Relaxed structures: Pd2GeSi

Films of Pd2GeSi with (100) faces were cut to different thicknesses. Each has the bulk's composition, and bare surfaces. Indices refer to the conventional cell of the ordered crystal (Pmn21). The in-plane lattice was held at the bulk's, and all atoms relaxed.

Pd2GeSi (Pmn21), relaxed in PBE (VASP):
{"group": "Pmn2_1", "cell": {"a": 3.468, "b": 5.816, "c": 6.272}, "sites": [["Ge", "2a", 0, 0.4334, 0.0722], ["Pd", "2a", 0, 0.2414, 0.6919], ["Pd", "2a", 0, 0.7665, 0.8101], ["Si", "2a", 0, 0.9329, 0.4257]]}

The (100) surface of Pd2GeSi (Pmn21), 3.5 Å film, relaxed in PBE (VASP):
8
Lattice="5.8147 0 0 0 6.2723 0 0 0 14.7415" pbc="T T F"
Ge 2.499 2.855 6.044
Pd 4.316 4.527 6.639
Pd 1.605 5.105 7.093
Si 0.328 3.193 7.203
Si 5.487 0.057 7.539
Pd 4.21 1.969 7.648
Pd 1.499 1.391 8.102
Ge 3.315 5.991 8.698

The (100) surface of Pd2GeSi (Pmn21), 5.2 Å film, relaxed in PBE (VASP):
12
Lattice="5.8147 0 0 0 6.2723 0 0 0 16.483" pbc="T T F"
Ge 2.504 2.79 6.56
Si 5.413 0.295 6.7
Pd 4.47 4.354 6.661
Pd 1.461 5.069 6.692
Pd 1.359 1.246 8.242
Pd 4.391 1.939 8.242
Si 0.362 3.578 8.242
Ge 3.255 5.855 8.242
Si 5.413 0.295 9.783
Pd 4.47 4.354 9.822
Pd 1.461 5.069 9.791
Ge 2.504 2.79 9.923

The (100) surface of Pd2GeSi (Pmn21), 7.0 Å film, relaxed in PBE (VASP):
16
Lattice="5.8147 0 0 0 6.2723 0 0 0 18.2246" pbc="T T F"
Ge 2.507 2.741 6.525
Pd 4.436 4.363 6.709
Pd 1.459 5.074 6.705
Si 5.414 0.292 6.771
Pd 4.388 1.938 8.241
Si 0.385 3.563 8.177
Ge 3.237 5.881 8.25
Pd 1.337 1.238 8.287
Pd 4.478 4.374 9.937
Si 5.43 0.427 10.048
Ge 2.578 2.745 9.975
Pd 1.427 5.074 9.984
Pd 1.378 1.226 11.516
Pd 4.355 1.937 11.519
Si 0.401 3.428 11.454
Ge 3.308 5.877 11.7
